Monoclinic PdPt5Al6 from first principles

PdPt5Al6 was derived from PdNi5Al6 (C2/m; itself made from NiAl by substitution) by replacing Ni by Pt.

PBEsol: plane-wave DFT (VASP), gave the structure

Computing times, on virtual CPUs of a shared server
Method | k-points | One run
PBEsol (VASP) | 6×6×5 | 2.4 min on 2 CPUs
One run is the wall time to compute the 12-atom cell from scratch, at fixed geometry with those k-points, plus any analysis of its bands, orbitals and charges, which differs between methods.

The density of states is a broadened average over interpolated bands, and can be 20% or more from the value at the Fermi level itself.

Method | Formation energy (eV/atom) | Volume per atom (Å³) | Density of states within 0.4 eV of E_F (states/eV per atom)
PBEsol | −0.946 | 14.29 | 0.33

It has no band gap in PBEsol. The machine-learned potential MACE-MPA-0 has no result, as it relaxes the crystal to another structure. The force field EAM has no result, as it relaxes the parent to another structure.

The crystal is monoclinic (C2/m). Its primitive cell in extended XYZ format, in Å:
12
Lattice="1.376 -4.0843 -3.0726 1.376 -4.0843 3.0726 -6.8385 0.0254 0" pbc="T T T"
Al -3.419 -3.385 -1.529
Al -3.419 -3.385 1.529
Al 0.688 -2.042 1.536
Al -0.667 -4.758 -1.529
Al 0.688 -2.042 -1.536
Al -0.667 -4.758 1.529
Pt -2.674 -5.451 0
Pt -4.143 -1.308 0
Pt 0.056 -6.835 0
Pt 1.376 -4.084 0
Pt -1.413 -2.692 0
Pd 0 0 0